Relaxed structures: Be2ZnCdO4

One point defect at a time was put into Be2ZnCdO4: Be vacancy (site 1 of 2); O vacancy (site 4 of 4); Zn-on-Cd antisite. The perfect cell has 32 atoms. Its lattice was held, and the atoms relaxed.

A neutral Be vacancy (site 1 of 2) in Be2ZnCdO4 (Pm), 32-atom cell, spin-polarized, relaxed in PBEsol (VASP):
31
Lattice="0 5.6327 4.6787 0 -5.6947 4.7501 5.874 -0.031 4.7144" pbc="T T T"
O 0.012 0.679 1.164
O 0.031 -2.979 3.175
O 1.468 -0.805 3.389
Be 1.468 -2.355 3.815
Cd 0.064 0.788 3.783
Cd 2.873 0.788 3.783
O 1.468 -2.634 5.497
O 1.468 2.972 5.716
O 0.005 0.618 5.989
O 2.932 0.618 5.989
Zn 1.468 4.889 6.009
Be 3.001 -3.315 6.133
Zn 4.442 -0.724 6.111
Zn 1.468 -0.802 6.216
Be 0.038 2.369 6.199
Be 2.899 2.369 6.199
O 5.58 2.609 7.649
O 3.231 -3.054 7.685
O 2.906 2.653 7.854
O 4.484 -0.836 8.101
O 4.327 4.828 8.066
O 1.468 -1.011 8.195
Cd 0.025 0.596 8.404
Cd 2.912 0.596 8.404
Be 4.452 -2.394 8.493
Be 4.359 3.27 8.457
O 4.455 3.017 10.13
O 4.356 -2.647 10.166
O 2.925 0.617 10.593
Be 5.81 -3.346 10.847
Zn 4.369 -0.755 10.826

A neutral O vacancy (site 4 of 4) in Be2ZnCdO4 (Pm), 32-atom cell, relaxed in PBEsol (VASP):
31
Lattice="0 5.6327 4.6787 0 -5.6947 4.7501 5.874 -0.031 4.7144" pbc="T T T"
O 0 0.587 1.053
O 0 -2.993 3.096
O 1.376 -0.804 3.62
Cd 0 1.197 3.625
Be 1.386 -2.392 3.811
Cd 3.016 0.599 3.774
O 1.42 -2.74 5.507
O 1.563 3.123 5.489
Be 0 -3.473 5.943
Zn 1.424 -0.702 5.919
O 0 0.727 5.914
O 2.95 0.661 5.987
Be 0 2.359 6.144
Be 2.904 -3.336 6.229
Be 2.97 2.328 6.193
Zn 4.409 -0.678 6.34
Zn 1.465 4.986 6.304
O 2.813 2.624 7.835
O 3.061 -3.04 7.871
O 1.473 -1.037 7.905
O 4.401 4.627 7.869
O 4.498 -0.835 8.335
Cd 0 0.491 8.297
Be 4.488 -2.423 8.525
Cd 2.858 0.568 8.488
Be 1.798 -2.355 8.62
Be 4.076 3.309 8.584
O 4.454 -2.771 10.221
O 4.311 3.092 10.203
Zn 4.45 -0.733 10.633
O 2.924 0.63 10.701

A neutral Zn-on-Cd antisite in Be2ZnCdO4 (Pm), 32-atom cell, relaxed in PBEsol (VASP):
32
Lattice="0 5.6327 4.6787 0 -5.6947 4.7501 5.874 -0.031 4.7144" pbc="T T T"
O 0 0.662 1.219
O 0 -2.997 3.091
O 0 2.486 3.154
O 1.386 -0.788 3.47
Zn 0 0.596 3.743
Be 1.445 -2.361 3.804
Cd 2.967 0.653 3.751
O 1.452 -2.648 5.506
O 1.483 3.075 5.464
O 0 0.706 5.756
O 2.941 0.674 5.956
Zn 1.439 -0.689 6.06
Be 0 2.358 6.103
Be 0 -3.371 6.225
Be 2.93 -3.298 6.198
Zn 4.402 -0.701 6.188
Be 2.944 2.366 6.163
Zn 1.472 4.963 6.152
O 2.966 -3.002 7.845
O 2.908 2.661 7.809
O 1.443 -0.927 8.021
O 4.431 4.737 7.985
O 4.488 -0.819 8.185
Be 1.471 -2.434 8.51
Be 4.429 -2.392 8.518
Cd 0 0.617 8.453
Cd 2.907 0.622 8.465
Be 4.403 3.229 8.474
O 4.422 -2.679 10.22
O 4.391 3.044 10.178
O 2.933 0.643 10.671
Zn 4.435 -0.72 10.775
